Mn4Rh8AlSi3 (Pm-3m)

Mn4Rh8AlSi3 was built from MnRh2Al (Fm-3m) by replacing 75% of the Al by Si in an ordered pattern.

We optimised the atoms and lattice with plane-wave PBEsol in VASP, keeping the symmetry. For comparison we relaxed it with the machine-learned potential SevenNet-0.

Computing times, on virtual CPUs of a shared Intel Xeon server
Method | k-points | One run
PBEsol (VASP) | 6×6×6 | not given
SevenNet-0 | n/a | under 1 s on 1 CPU
PBEsol+DMFT (w2dynamics) | 6×6×6 | 13 min on 8 CPUs
One run is the wall time to compute the 16-atom cell from scratch, at fixed geometry with those k-points, plus any analysis of its bands, orbitals and charges, which differs between methods. DMFT's k-points and times are for primitive cells, which can have fewer atoms, and one run covers its bands and all the iterations of its loop.

The formation energy's elemental references include antiferromagnetic fcc Mn. The orbital moments come from the runs for the magnetic anisotropy, which add spin-orbit coupling to each method's collinear density on a finer k-mesh than the one listed (in the first method, 8×8×8), with the spins along a cube axis. The element is Mn. Such a moment is a mean over its atoms, is positive along an atom's spin, and counts only what lies near the atom, in a way that differs between programs. In tests, PBEsol's were about right for Ni, but 25 to 40% below the measured ones for Fe and Co. The spins were started parallel, and another order may lie lower.

The crystal is cubic, Pm-3m (No. 221), with a = 5.925 Å. Its sites are Si 3c (0, 1/2, 1/2); Al 1a (0, 0, 0); Mn 3d (0, 0, 1/2), 1b (1/2, 1/2, 1/2); Rh 8g (0.253, 0.253, 0.253).

Property | Method and value
Formation energy (eV/atom) | PBEsol gives −0.616, SevenNet-0 gives −0.603
Spin moment per atom (μB) | PBEsol gives 1.14
Volume per atom (Å³) | PBEsol gives 13.00, SevenNet-0 gives 13.60
Orbital moment of the most magnetic element (μB) | PBEsol gives 0.020
Bulk modulus (GPa) | SevenNet-0 gives 220

It has no band gap in PBEsol, and the states at the Fermi level are mainly Rh d. Dynamical mean-field theory (PBEsol+DMFT in w2dynamics; U = 6 eV and J = 0.76 eV on Mn d; U = 4.5 eV and J = 0.67 eV on Rh d) describes the paramagnet at 600 K. Such results depend on U and J. The paramagnet is a bad metal, in which d electrons of Mn scatter too strongly to form quasiparticles, so it has no mass enhancement. It has unscreened d moments of up to 3.9 μB.

At 0 K, SevenNet-0 finds no imaginary vibration at the zone centre. Its PBEsol energy of mixing from MnRh2Al and MnRh2Si in the Fm-3m structure is −21 meV/atom.